Relaxed structures: ZrSnTeS3

In a sheet of ZrSnTeS3, one S atom in 18 (site 1 of 3) was replaced by P or Bi. All runs used one cell of 36 atoms, in which the atoms and the in-plane lattice relaxed.

A sheet of ZrSnTeS3, relaxed in r2SCAN:
36
Lattice="11.0394 6.7016 0 -11.0394 6.7016 0 0 0 16.2818" pbc="T T F"
Te -3.68 2.329 6.334
Te 0 2.329 6.334
Te 3.68 2.329 6.334
Te -3.68 9.031 6.334
Te 0 9.031 6.334
Te 3.68 9.031 6.334
S -5.52 5.397 6.774
S -1.84 5.397 6.774
S 1.84 5.397 6.774
S 5.52 5.397 6.774
S -1.84 12.099 6.774
S 1.84 12.099 6.774
Sn 0 0.009 8.012
Sn -7.36 6.71 8.012
Sn -3.68 6.71 8.012
Sn 0 6.71 8.012
Sn 3.68 6.71 8.012
Sn 7.36 6.71 8.012
Zr -5.52 3.416 8.478
Zr -1.84 3.416 8.478
Zr 1.84 3.416 8.478
Zr 5.52 3.416 8.478
Zr -1.84 10.118 8.478
Zr 1.84 10.118 8.478
S -9.2 7.789 9.516
S -5.52 7.789 9.516
S -1.84 7.789 9.516
S 1.84 7.789 9.516
S 5.52 7.789 9.516
S 9.2 7.789 9.516
S -7.36 4.515 9.733
S -3.68 4.515 9.733
S 0 4.515 9.733
S 3.68 4.515 9.733
S 7.36 4.515 9.733
S 0 11.217 9.733

A sheet of ZrSnTeS3, relaxed in PBEsol:
36
Lattice="10.8517 6.6574 0 -10.8517 6.6574 0 0 0 16.2818" pbc="T T F"
Te -3.617 2.361 6.347
Te 0 2.361 6.347
Te 3.617 2.361 6.347
Te -3.617 9.018 6.347
Te 0 9.018 6.347
Te 3.617 9.018 6.347
S -5.426 5.281 6.751
S -1.809 5.281 6.751
S 1.809 5.281 6.751
S 5.426 5.281 6.751
S -1.809 11.939 6.751
S 1.809 11.939 6.751
Sn 0 0 7.968
Sn -7.234 6.658 7.968
Sn -3.617 6.658 7.968
Sn 0 6.658 7.968
Sn 3.617 6.658 7.968
Sn 7.234 6.658 7.968
Zr -5.426 3.401 8.525
Zr -1.809 3.401 8.525
Zr 1.809 3.401 8.525
Zr 5.426 3.401 8.525
Zr -1.809 10.059 8.525
Zr 1.809 10.059 8.525
S -9.043 7.738 9.493
S -5.426 7.738 9.493
S -1.809 7.738 9.493
S 1.809 7.738 9.493
S 5.426 7.738 9.493
S 9.043 7.738 9.493
S -7.234 4.52 9.762
S -3.617 4.52 9.762
S 0 4.52 9.762
S 3.617 4.52 9.762
S 7.234 4.52 9.762
S 0 11.177 9.762

P substituting for S (site 1 of 3) in a sheet of ZrSnTeS3, 1 in 18, relaxed in r2SCAN:
36
Lattice="11.012 6.6843 0 -11.012 6.6843 0 0 0 16.2818" pbc="T T F"
Te -3.811 2.316 6.276
Te 0 2.347 6.261
Te 3.811 2.316 6.276
Te -3.462 9.005 6.325
Te 3.462 9.005 6.325
Te 0 8.9 6.42
S -1.865 5.423 6.723
S 1.865 5.423 6.723
S -5.516 5.402 6.75
S 5.516 5.402 6.75
S -1.806 12.051 6.811
S 1.806 12.051 6.811
Sn 0 0.09 7.957
Sn -7.344 6.722 7.967
Sn -3.659 6.688 8.018
Sn 3.659 6.688 8.018
Sn 7.344 6.722 7.967
Sn 0 6.502 8.201
Zr -5.501 3.418 8.448
Zr -1.816 3.434 8.396
Zr 1.816 3.434 8.396
Zr 5.501 3.418 8.448
Zr -1.828 10.111 8.593
Zr 1.828 10.111 8.593
S -9.167 7.772 9.473
S -5.504 7.764 9.488
S 5.504 7.764 9.488
S 9.167 7.772 9.473
S -1.885 7.766 9.572
S 1.885 7.766 9.572
S -3.696 4.505 9.703
S 3.696 4.505 9.703
S -7.321 4.519 9.755
P 0 4.45 9.798
S 7.321 4.519 9.755
S 0 11.185 9.836

P substituting for S (site 1 of 3) in a sheet of ZrSnTeS3, 1 in 18, relaxed in PBEsol:
36
Lattice="10.8613 6.6093 0 -10.8613 6.6093 0 0 0 16.2818" pbc="T T F"
Te -3.692 2.333 6.306
Te 3.692 2.333 6.306
Te 0 2.352 6.267
Te -3.561 8.971 6.354
Te 3.561 8.971 6.354
Te 0 8.836 6.451
S -5.436 5.26 6.743
S -1.849 5.298 6.68
S 1.849 5.298 6.68
S 5.436 5.26 6.743
S -1.789 11.836 6.764
S 1.789 11.836 6.764
Sn 0 0.05 7.927
Sn -7.249 6.617 7.946
Sn 7.249 6.617 7.946
Sn -3.618 6.616 7.973
Sn 3.618 6.616 7.973
Sn 0 6.43 8.132
Zr -1.797 3.416 8.438
Zr 1.797 3.416 8.438
Zr -5.422 3.378 8.524
Zr 5.422 3.378 8.524
Zr -1.808 9.989 8.59
Zr 1.808 9.989 8.59
S -9.049 7.687 9.452
S -5.446 7.664 9.492
S -1.871 7.68 9.545
S 1.871 7.68 9.545
S 5.446 7.664 9.492
S 9.049 7.687 9.452
S -3.621 4.5 9.74
S 3.621 4.5 9.74
P 0 4.448 9.83
S -7.223 4.5 9.781
S 7.223 4.5 9.781
S 0 11.108 9.81
